Relaxed structures: Ti2PS2

In Ti2PS2, a fraction x of the P atoms was replaced by As. Every composition used one cell of 10 atoms with 2 of these sites, and the atoms and the lattice relaxed.

Ti2PS2 (C2/m), relaxed in r2SCAN+D3(BJ) (our DFT code):
{"group": "C2/m", "cell": {"a": 5.947, "b": 3.439, "c": 8.783, "beta": 103.04}, "sites": [["P", "2a", 0, 0, 0], ["S", "4i", 0.222, 0, 0.6661], ["Ti", "4i", 0.1087, 0.5, 0.8275]]}

Ti2PS2 (C2/m), relaxed in rVV10 (our DFT code):
{"group": "C2/m", "cell": {"a": 6.023, "b": 3.484, "c": 8.865, "beta": 103.07}, "sites": [["P", "2a", 0, 0, 0], ["S", "4i", 0.2218, 0, 0.6652], ["Ti", "4i", 0.1086, 0.5, 0.827]]}

Ti2PS2 (C2/m), relaxed in BEEF-vdW (VASP):
{"group": "C2/m", "cell": {"a": 5.987, "b": 3.462, "c": 9.238, "beta": 102.5}, "sites": [["P", "2a", 0, 0, 0], ["S", "4i", 0.2268, 0, 0.6811], ["Ti", "4i", 0.1112, 0.5, 0.8357]]}

Ti2PS2 (C2/m), relaxed in HSE06+D3(BJ) (our DFT code):
{"group": "C2/m", "cell": {"a": 5.835, "b": 3.377, "c": 8.549, "beta": 103.14}, "sites": [["P", "2a", 0, 0, 0], ["S", "4i", 0.2194, 0, 0.6583], ["Ti", "4i", 0.1077, 0.5, 0.8251]]}

Ti2PS2 (C2/m), relaxed in LDA (CP2K):
{"group": "C2/m", "cell": {"a": 5.834, "b": 3.373, "c": 8.543, "beta": 103.13}, "sites": [["P", "2a", 0, 0, 0], ["S", "4i", 0.2196, 0, 0.6585], ["Ti", "4i", 0.1085, 0.5, 0.8258]]}

Ti4AsPS4 (P2/m), relaxed in rVV10 (our DFT code):
{"group": "P2/m", "cell": {"a": 6.102, "b": 3.506, "c": 8.947, "beta": 103.21}, "sites": [["As", "1a", 0, 0, 0], ["P", "1e", 0.5, 0.5, 0], ["S", "2m", 0.2212, 0, 0.6604], ["S", "2n", 0.2767, 0.5, 0.3314], ["Ti", "2m", 0.4008, 0, 0.176], ["Ti", "2n", 0.1173, 0.5, 0.8176]]}

Ti4AsPS4 (P2/m), relaxed in BEEF-vdW (VASP):
{"group": "P2/m", "cell": {"a": 6.069, "b": 3.488, "c": 9.314, "beta": 102.51}, "sites": [["As", "1a", 0, 0, 0], ["P", "1e", 0.5, 0.5, 0], ["S", "2m", 0.2274, 0, 0.6763], ["S", "2n", 0.2704, 0.5, 0.3155], ["Ti", "2m", 0.3978, 0, 0.1672], ["Ti", "2n", 0.1209, 0.5, 0.8269]]}

Ti4AsPS4 (P2/m), relaxed in HSE06+D3(BJ) (our DFT code):
{"group": "P2/m", "cell": {"a": 5.897, "b": 3.401, "c": 8.617, "beta": 103.22}, "sites": [["As", "1a", 0, 0, 0], ["P", "1e", 0.5, 0.5, 0], ["S", "2m", 0.2189, 0, 0.6539], ["S", "2n", 0.2793, 0.5, 0.3389], ["Ti", "2m", 0.4011, 0, 0.1762], ["Ti", "2n", 0.114, 0.5, 0.8164]]}

Ti4AsPS4 (P2/m), relaxed in LDA (CP2K):
{"group": "P2/m", "cell": {"a": 5.898, "b": 3.394, "c": 8.628, "beta": 103.21}, "sites": [["As", "1a", 0, 0, 0], ["P", "1e", 0.5, 0.5, 0], ["S", "2m", 0.2194, 0, 0.6547], ["S", "2n", 0.2796, 0.5, 0.3384], ["Ti", "2m", 0.4001, 0, 0.1768], ["Ti", "2n", 0.1153, 0.5, 0.8176]]}

Ti2AsS2 (C2/m), relaxed in r2SCAN+D3(BJ) (our DFT code):
{"group": "C2/m", "cell": {"a": 6.046, "b": 3.494, "c": 8.939, "beta": 103.01}, "sites": [["As", "2a", 0, 0, 0], ["S", "4i", 0.2216, 0, 0.6644], ["Ti", "4i", 0.1052, 0.5, 0.8165]]}

Ti2AsS2 (C2/m), relaxed in rVV10 (our DFT code):
{"group": "C2/m", "cell": {"a": 6.131, "b": 3.542, "c": 9.058, "beta": 103.03}, "sites": [["As", "2a", 0, 0, 0], ["S", "4i", 0.2211, 0, 0.6632], ["Ti", "4i", 0.1044, 0.5, 0.8136]]}

Ti2AsS2 (C2/m), relaxed in HSE06+D3(BJ) (our DFT code):
{"group": "C2/m", "cell": {"a": 5.93, "b": 3.431, "c": 8.699, "beta": 103.08}, "sites": [["As", "2a", 0, 0, 0], ["S", "4i", 0.219, 0, 0.6564], ["Ti", "4i", 0.1041, 0.5, 0.8147]]}
